Relaxed structures: IrPtNiAl3

One point defect at a time was put into IrPtNiAl3: Ni-on-Al antisite (next to 5 Al, 4 Ni and 4 Pt); Al vacancy (next to 6 Al, 4 Ir and 4 Ni). The perfect cell has 24 atoms. Its lattice was held, and the atoms relaxed.

A neutral Ni-on-Al antisite (next to 5 Al, 4 Ni and 4 Pt) in IrPtNiAl3 (P4mm), 24-atom cell, relaxed in PBEsol (VASP):
{"group": "I4mm", "cell": {"a": 5.873, "c": 18.313}, "sites": [["Al", "2a", 0, 0, 0.0009], ["Al", "2a", 0, 0, 0.1781], ["Al", "2a", 0, 0, 0.5038], ["Al", "2a", 0, 0, 0.6715], ["Al", "2a", 0, 0, 0.8264], ["Al", "4b", 0, 0.5, 0.0032], ["Al", "4b", 0, 0.5, 0.1724], ["Al", "4b", 0, 0.5, 0.3244], ["Ir", "8c", 0.2485, 0.2485, 0.0875], ["Ni", "2a", 0, 0, 0.3182], ["Ni", "8c", 0.2424, 0.2424, 0.7487], ["Pt", "8c", 0.2473, 0.2473, 0.4141]]}

A neutral Al vacancy (next to 6 Al, 4 Ir and 4 Ni) in IrPtNiAl3 (P4mm), 24-atom cell, relaxed in PBEsol (VASP):
{"group": "I4mm", "cell": {"a": 5.873, "c": 18.313}, "sites": [["Al", "2a", 0, 0, 0.009], ["Al", "2a", 0, 0, 0.1704], ["Al", "2a", 0, 0, 0.3228], ["Al", "2a", 0, 0, 0.5063], ["Al", "2a", 0, 0, 0.8207], ["Al", "4b", 0, 0.5, 0.0052], ["Al", "4b", 0, 0.5, 0.1708], ["Al", "4b", 0, 0.5, 0.3234], ["Ir", "8c", 0.2477, 0.2477, 0.5885], ["Ni", "8c", 0.2494, 0.2494, 0.7475], ["Pt", "8c", 0.2497, 0.2497, 0.9139]]}
